Relaxed structures: Nb3Sn

A uniaxial stress strained Nb3Sn along [001]. Positive strain is tensile. The atoms and the rest of the lattice relaxed, so that the only stress is the imposed one.

Nb3Sn (Pm-3n), -1.6% uniaxial strain along [001], relaxed in r2SCAN:
{"group": "P4_2/mmc", "cell": {"a": 5.338, "c": 5.219}, "sites": [["Nb", "2e", 0, 0, 0.25], ["Nb", "4k", 0.2566, 0.5, 0.5], ["Sn", "2c", 0, 0.5, 0]]}

Nb3Sn (Pm-3n), -1.6% uniaxial strain along [001], relaxed in PBEsol:
{"group": "P4_2/mmc", "cell": {"a": 5.291, "c": 5.174}, "sites": [["Nb", "2e", 0, 0, 0.25], ["Nb", "4k", 0.2563, 0.5, 0.5], ["Sn", "2c", 0, 0.5, 0]]}

Nb3Sn (Pm-3n), -1.6% uniaxial strain along [001], relaxed in r2SCAN+D3(BJ)-ATM:
{"group": "P4_2/mmc", "cell": {"a": 5.319, "c": 5.201}, "sites": [["Nb", "2e", 0, 0, 0.25], ["Nb", "4k", 0.2564, 0.5, 0.5], ["Sn", "2c", 0, 0.5, 0]]}

Nb3Sn (Pm-3n), -0.8% uniaxial strain along [001], relaxed in r2SCAN:
{"group": "P4_2/mmc", "cell": {"a": 5.324, "c": 5.262}, "sites": [["Nb", "2e", 0, 0, 0.25], ["Nb", "4k", 0.2549, 0.5, 0.5], ["Sn", "2c", 0, 0.5, 0]]}

Nb3Sn (Pm-3n), -0.8% uniaxial strain along [001], relaxed in PBEsol:
{"group": "P4_2/mmc", "cell": {"a": 5.278, "c": 5.217}, "sites": [["Nb", "2e", 0, 0, 0.25], ["Nb", "4k", 0.2548, 0.5, 0.5], ["Sn", "2c", 0, 0.5, 0]]}

Nb3Sn (Pm-3n), -0.8% uniaxial strain along [001], relaxed in r2SCAN+D3(BJ)-ATM:
{"group": "P4_2/mmc", "cell": {"a": 5.305, "c": 5.244}, "sites": [["Nb", "2e", 0, 0, 0.25], ["Nb", "4k", 0.2543, 0.5, 0.5], ["Sn", "2c", 0, 0.5, 0]]}

Nb3Sn (Pm-3n), +0.8% uniaxial strain along [001], relaxed in r2SCAN+D3(BJ)-ATM:
{"group": "P4_2/mmc", "cell": {"a": 5.266, "c": 5.328}, "sites": [["Nb", "2e", 0, 0, 0.25], ["Nb", "4k", 0.2454, 0.5, 0.5], ["Sn", "2c", 0, 0.5, 0]]}

Nb3Sn (Pm-3n), +1.6% uniaxial strain along [001], relaxed in r2SCAN+D3(BJ)-ATM:
{"group": "P4_2/mmc", "cell": {"a": 5.252, "c": 5.37}, "sites": [["Nb", "2e", 0, 0, 0.25], ["Nb", "4k", 0.2428, 0.5, 0.5], ["Sn", "2c", 0, 0.5, 0]]}

Nb3Sn (Pm-3n), +1.6% uniaxial strain along [001], other dimensions held, relaxed in r2SCAN:
{"group": "P4_2/mmc", "cell": {"a": 5.304, "c": 5.389}, "sites": [["Nb", "2e", 0, 0, 0.25], ["Nb", "4k", 0.2439, 0.5, 0.5], ["Sn", "2c", 0, 0.5, 0]]}

Nb3Sn (Pm-3n), +1.6% uniaxial strain along [001], other dimensions held, relaxed in PBEsol:
{"group": "P4_2/mmc", "cell": {"a": 5.259, "c": 5.343}, "sites": [["Nb", "2e", 0, 0, 0.25], ["Nb", "4k", 0.2437, 0.5, 0.5], ["Sn", "2c", 0, 0.5, 0]]}

Nb3Sn (Pm-3n), +1.6% uniaxial strain along [001], other dimensions held, relaxed in r2SCAN+D3(BJ)-ATM:
{"group": "P4_2/mmc", "cell": {"a": 5.286, "c": 5.37}, "sites": [["Nb", "2e", 0, 0, 0.25], ["Nb", "4k", 0.2443, 0.5, 0.5], ["Sn", "2c", 0, 0.5, 0]]}
